Relaxed structures: TaMo3

In TaMo3, every Mo atom was replaced by Nb or Re. Each began in the structure of TaMo3, and the atoms and the lattice relaxed within its symmetry.

TaMo3 (P2/m), relaxed in r2SCAN (our DFT code):
{"group": "P2/m", "cell": {"a": 2.779, "b": 4.485, "c": 5.266, "beta": 100.24}, "sites": [["Mo", "1e", 0.5, 0.5, 0], ["Mo", "2m", 0.2579, 0, 0.2488], ["Ta", "1f", 0, 0.5, 0.5]]}

TaMo3 (P2/m), relaxed in optB88-vdW (VASP):
{"group": "P2/m", "cell": {"a": 2.783, "b": 4.501, "c": 5.287, "beta": 100.12}, "sites": [["Mo", "1e", 0.5, 0.5, 0], ["Mo", "2m", 0.2569, 0, 0.2487], ["Ta", "1f", 0, 0.5, 0.5]]}

TaMo3 (P2/m), relaxed in LDA (SIESTA):
{"group": "P2/m", "cell": {"a": 2.737, "b": 4.435, "c": 5.207, "beta": 100.09}, "sites": [["Mo", "1e", 0.5, 0.5, 0], ["Mo", "2m", 0.2556, 0, 0.249], ["Ta", "1f", 0, 0.5, 0.5]]}

TaNb3 (P2/m), relaxed in PBEsol (our DFT code):
{"group": "P2/m", "cell": {"a": 2.848, "b": 4.606, "c": 5.438, "beta": 99.86}, "sites": [["Nb", "1e", 0.5, 0.5, 0], ["Nb", "2m", 0.2612, 0, 0.2502], ["Ta", "1f", 0, 0.5, 0.5]]}

TaNb3 (P2/m), relaxed in optB88-vdW (VASP):
{"group": "P2/m", "cell": {"a": 2.887, "b": 4.66, "c": 5.507, "beta": 99.88}, "sites": [["Nb", "1e", 0.5, 0.5, 0], ["Nb", "2m", 0.2607, 0, 0.2507], ["Ta", "1f", 0, 0.5, 0.5]]}

TaNb3 (P2/m), relaxed in LDA (SIESTA):
{"group": "P2/m", "cell": {"a": 2.826, "b": 4.578, "c": 5.393, "beta": 99.96}, "sites": [["Nb", "1e", 0.5, 0.5, 0], ["Nb", "2m", 0.2593, 0, 0.2506], ["Ta", "1f", 0, 0.5, 0.5]]}

TaRe3 (P2/m), unstable to distortion according to a learned potential, relaxed in PBEsol (our DFT code):
{"group": "P2/m", "cell": {"a": 2.733, "b": 4.387, "c": 5.185, "beta": 100.83}, "sites": [["Re", "1e", 0.5, 0.5, 0], ["Re", "2m", 0.223, 0, 0.2481], ["Ta", "1f", 0, 0.5, 0.5]]}

TaRe3 (P2/m), unstable to distortion according to a learned potential, relaxed in LDA (SIESTA):
{"group": "P2/m", "cell": {"a": 2.719, "b": 4.352, "c": 5.16, "beta": 101.01}, "sites": [["Re", "1e", 0.5, 0.5, 0], ["Re", "2m", 0.2188, 0, 0.2489], ["Ta", "1f", 0, 0.5, 0.5]]}

TaNb3 (P2/m), held on the lattice of TaMo3, relaxed in r2SCAN (our DFT code):
{"group": "P2/m", "cell": {"a": 2.779, "b": 4.485, "c": 5.267, "beta": 100.22}, "sites": [["Nb", "1e", 0.5, 0.5, 0], ["Nb", "2m", 0.2615, 0, 0.2499], ["Ta", "1f", 0, 0.5, 0.5]]}

TaNb3 (P2/m), held on the lattice of TaMo3, relaxed in PBEsol (our DFT code):
{"group": "P2/m", "cell": {"a": 2.758, "b": 4.457, "c": 5.235, "beta": 100.13}, "sites": [["Nb", "1e", 0.5, 0.5, 0], ["Nb", "2m", 0.2591, 0, 0.2496], ["Ta", "1f", 0, 0.5, 0.5]]}

TaNb3 (P2/m), held on the lattice of TaMo3, relaxed in LDA (SIESTA):
{"group": "P2/m", "cell": {"a": 2.737, "b": 4.435, "c": 5.207, "beta": 100.09}, "sites": [["Nb", "1e", 0.5, 0.5, 0], ["Nb", "2m", 0.2574, 0, 0.25], ["Ta", "1f", 0, 0.5, 0.5]]}
